Relaxed structures: Ti3Ta3Al2C4

The amount of V in Ti3Ta3Al2C4 was varied, by putting it in place of one Ti atom (site 1 of 3) in cells of 36 and 24 atoms. In each cell the atoms and the lattice relaxed.

Ti3Ta3Al2C4 (P3m1), relaxed in r2SCAN (VASP):
{"group": "P3m1", "cell": {"a": 3.101, "c": 18.706}, "sites": [["Al", "1a", 0, 0, 0.2483], ["Al", "1a", 0, 0, 0.7513], ["C", "1b", "1/3", "2/3", 0.0654], ["C", "1b", "1/3", "2/3", 0.4315], ["C", "1c", "2/3", "1/3", 0.5734], ["C", "1c", "2/3", "1/3", 0.9288], ["Ta", "1a", 0, 0, 0.5016], ["Ta", "1c", "2/3", "1/3", 0.1295], ["Ta", "1c", "2/3", "1/3", 0.367], ["Ti", "1a", 0, 0, 0.9989], ["Ti", "1b", "1/3", "2/3", 0.6325], ["Ti", "1b", "1/3", "2/3", 0.8719]]}

Ti3Ta3Al2C4 (P3m1), relaxed in PBEsol (VASP):
{"group": "P3m1", "cell": {"a": 3.086, "c": 18.591}, "sites": [["Al", "1a", 0, 0, 0.2481], ["Al", "1a", 0, 0, 0.7515], ["C", "1b", "1/3", "2/3", 0.0646], ["C", "1b", "1/3", "2/3", 0.4318], ["C", "1c", "2/3", "1/3", 0.574], ["C", "1c", "2/3", "1/3", 0.9288], ["Ta", "1a", 0, 0, 0.5021], ["Ta", "1c", "2/3", "1/3", 0.1284], ["Ta", "1c", "2/3", "1/3", 0.3675], ["Ti", "1a", 0, 0, 0.9985], ["Ti", "1b", "1/3", "2/3", 0.6324], ["Ti", "1b", "1/3", "2/3", 0.8724]]}

V substituting for Ti (site 1 of 3) in Ti3Ta3Al2C4 (P3m1), 11.1% V, relaxed in r2SCAN (VASP):
{"group": "P31m", "cell": {"a": 5.354, "c": 18.667}, "sites": [["Al", "3c", 0, 0.6668, 0.2479], ["Al", "3c", 0, 0.6796, 0.7533], ["C", "1a", 0, 0, 0.0644], ["C", "1a", 0, 0, 0.432], ["C", "2b", "1/3", "2/3", 0.0641], ["C", "2b", "1/3", "2/3", 0.4321], ["C", "3c", 0, 0.3275, 0.9269], ["C", "3c", 0, 0.334, 0.5745], ["Ta", "3c", 0, 0.3333, 0.1287], ["Ta", "3c", 0, 0.3333, 0.3668], ["Ta", "3c", 0, 0.6664, 0.5027], ["Ti", "1a", 0, 0, 0.6328], ["Ti", "2b", "1/3", "2/3", 0.635], ["Ti", "2b", "1/3", "2/3", 0.8697], ["Ti", "3c", 0, 0.6659, 0.9974], ["V", "1a", 0, 0, 0.8746]]}

V substituting for Ti (site 1 of 3) in Ti3Ta3Al2C4 (P3m1), 11.1% V, relaxed in PBEsol (VASP):
{"group": "P31m", "cell": {"a": 5.33, "c": 18.544}, "sites": [["Al", "3c", 0, 0.6668, 0.2477], ["Al", "3c", 0, 0.6786, 0.7535], ["C", "1a", 0, 0, 0.0636], ["C", "1a", 0, 0, 0.4323], ["C", "2b", "1/3", "2/3", 0.0634], ["C", "2b", "1/3", "2/3", 0.4323], ["C", "3c", 0, 0.3279, 0.927], ["C", "3c", 0, 0.334, 0.5751], ["Ta", "3c", 0, 0.3333, 0.1277], ["Ta", "3c", 0, 0.3333, 0.3674], ["Ta", "3c", 0, 0.6664, 0.503], ["Ti", "1a", 0, 0, 0.6327], ["Ti", "2b", "1/3", "2/3", 0.6347], ["Ti", "2b", "1/3", "2/3", 0.8703], ["Ti", "3c", 0, 0.6658, 0.997], ["V", "1a", 0, 0, 0.875]]}

V substituting for Ti (site 1 of 3) in Ti3Ta3Al2C4 (P3m1), 16.7% V, relaxed in r2SCAN (VASP):
24
Lattice="3.0881 0 0 -1.544 2.6744 0 0 0 37.2839" pbc="T T T"
Ti 0 0 -0.001
C 0 1.783 1.244
Ta 1.544 0.891 2.45
Al 0 0 4.68
Ta 1.544 0.891 6.903
C 0 1.783 8.118
Ta 0 0 9.437
C 1.544 0.891 10.775
Ti 0 1.783 11.895
Al 0 0 14.115
V 0 1.783 16.223
C 1.544 0.891 17.206
Ti 0 0 18.52
C 0 1.783 19.775
Ta 1.544 0.891 20.977
Al 0 0 23.2
Ta 1.544 0.891 25.429
C 0 1.783 26.642
Ta 0 0 27.956
C 1.544 0.891 29.303
Ti 0 1.783 30.414
Al 0 0 32.637
Ti 0 1.783 34.899
C 1.544 0.891 35.968

V substituting for Ti (site 1 of 3) in Ti3Ta3Al2C4 (P3m1), 16.7% V, relaxed in PBEsol (VASP):
24
Lattice="3.0732 0 0 -1.5366 2.6615 0 0 0 37.0504" pbc="T T T"
C 0 1.774 1.222
Ta 1.537 0.887 2.416
Al 0 0 4.646
Ta 1.537 0.887 6.869
C 0 1.774 8.072
Ta 0 0 9.386
C 1.537 0.887 10.72
Ti 0 1.774 11.819
Al 0 0 14.03
V 0 1.774 16.131
C 1.537 0.887 17.104
Ti 0 0 18.395
C 0 1.774 19.637
Ta 1.537 0.887 20.828
Al 0 0 23.049
Ta 1.537 0.887 25.277
C 0 1.774 26.479
Ta 0 0 27.788
C 1.537 0.887 29.129
Ti 0 1.774 30.221
Al 0 0 32.437
Ti 0 1.774 34.69
C 1.537 0.887 35.743
Ti 0 0 37.042
